Relaxed structures: Si7Ge

In Si7Ge, every Ge atom was replaced by C or Sn. Each began in the structure of Si7Ge, and the atoms and the lattice relaxed within its symmetry.

Si7C (Cm), relaxed in r2SCAN (VASP):
{"group": "Cm", "cell": {"a": 13.622, "b": 3.632, "c": 6.325, "beta": 117.44}, "sites": [["C", "2a", 0.2823, 0.5, 0.1237], ["Si", "2a", 0.0262, 0.5, 0.195], ["Si", "2a", 0.0391, 0, 0.7011], ["Si", "2a", 0.2218, 0.5, 0.3546], ["Si", "2a", 0.2331, 0, 0.9315], ["Si", "2a", 0.2807, 0, 0.6115], ["Si", "2a", 0.447, 0.5, 0.284], ["Si", "2a", 0.4696, 0, 0.7987]]}

SnSi7 (Cm), relaxed in r2SCAN (VASP):
{"group": "Cm", "cell": {"a": 14.659, "b": 3.922, "c": 6.808, "beta": 117.49}, "sites": [["Si", "2a", 0.0209, 0, 0.6896], ["Si", "2a", 0.0327, 0.5, 0.1964], ["Si", "2a", 0.2191, 0.5, 0.3831], ["Si", "2a", 0.2817, 0, 0.5991], ["Si", "2a", 0.2914, 0.5, 0.1418], ["Si", "2a", 0.4642, 0, 0.7977], ["Si", "2a", 0.4727, 0.5, 0.3058], ["Sn", "2a", 0.2172, 0, 0.8865]]}

SnSi7 (Cm), held on the lattice of Si7Ge, relaxed in r2SCAN (VASP):
{"group": "Cm", "cell": {"a": 14.365, "b": 3.849, "c": 6.661, "beta": 117.62}, "sites": [["Si", "2a", 0.0262, 0, 0.6944], ["Si", "2a", 0.0362, 0.5, 0.2021], ["Si", "2a", 0.2075, 0, 0.8569], ["Si", "2a", 0.2187, 0.5, 0.4013], ["Si", "2a", 0.2811, 0, 0.6172], ["Si", "2a", 0.4669, 0, 0.8039], ["Si", "2a", 0.4798, 0.5, 0.3107], ["Sn", "2a", 0.2835, 0.5, 0.1135]]}
